Crystal record: Cs2Rh2NiS4 (Cmcm)

Cs2Rh2NiS4 was modelled from Cs2Rh2NiS4 (Fmmm) by rearranging the Ni and Rh atoms into a pattern of space group Cmcm.

Method
We optimised the atoms and lattice with plane-wave r2SCAN in VASP, keeping the symmetry. We then ran the hybrid HSE06 (VASP) on the result. For comparison we relaxed it with PBEsol (VASP).

Computing times, on virtual CPUs of a shared Intel Xeon server
Method | k-points | One run
r2SCAN (VASP) | 5×4×4 | not given
r2SCAN (GPAW) | 5×4×4 | 62 min on 8 CPUs
PBEsol (VASP) | 5×4×4 | not given
SCAN+rVV10 (VASP) | 5×4×4 | not given
HSE06 (VASP) | 3×2×2 | not given
PBEsol+DMFT (w2dynamics) | 6×4×4 | not given
One run is the wall time to compute the 18-atom cell from scratch, at fixed geometry with those k-points, plus any analysis of its bands, orbitals and charges, which differs between methods. DMFT's k-points and times are for primitive cells, which can have fewer atoms, and one run covers its bands and all the iterations of its loop.

The formation energy's elemental references include the S8 molecule. The density of states is a broadened average over interpolated bands, and can be 20% or more from the value at the Fermi level itself. The spins were started parallel, and another order may lie lower.

Structure
The crystal is orthorhombic (Cmcm). Its primitive cell in POSCAR format:
Cs2Rh2NiS4
1.0
-6.0092 0 0
0 -5.142 -7.4568
0 -5.142 7.4568
S Rh Ni Cs
8 4 2 4
Direct
0.5 0.2299 0.4394
0 0.7231 0.9182
0.5 0.7769 0.5818
0 0.2701 0.0606
0.5 0.5818 0.7769
0 0.0606 0.2701
0.5 0.4394 0.2299
0 0.9182 0.7231
0 0.9986 0.9986
0.5 0.5014 0.5014
0.25 0.25 0.25
0.75 0.25 0.25
0.75 0.75 0.75
0.25 0.75 0.75
0.5 0.1641 0.8389
0 0.6611 0.3359
0.5 0.8389 0.1641
0 0.3359 0.6611

Properties
Property | r2SCAN | HSE06 | PBEsol
Band gap (eV) | 0.29 | 1.33 | 0.00
Formation energy (eV/atom) | −0.871 | n/a | −0.748
Spin moment per atom (μB) | 0.22 | 0.22 | 0.03
Volume per atom (Å³) | 25.60 | n/a | 24.30
Density of states within 0.4 eV of E_F (states/eV per atom) | n/a | n/a | 0.54

The r2SCAN gap is so narrow that the bands may be crossed or inverted. Dynamical mean-field theory (PBEsol+DMFT in w2dynamics; U = 8.5 eV and J = 0.93 eV on Ni d; U = 4.5 eV and J = 0.67 eV on Rh d; a static U of 3 eV on S p) describes the paramagnet at 600 K. Such results depend on U and J, and some true Mott insulators stay metals. The paramagnet is a bad metal, in which d electrons of Rh scatter too strongly to form quasiparticles, so it has no mass enhancement. It has no large unscreened d moment.

Stability
At 0 K, the machine-learned potential PET-OMat-S finds no imaginary vibration in a supercell of 36 atoms.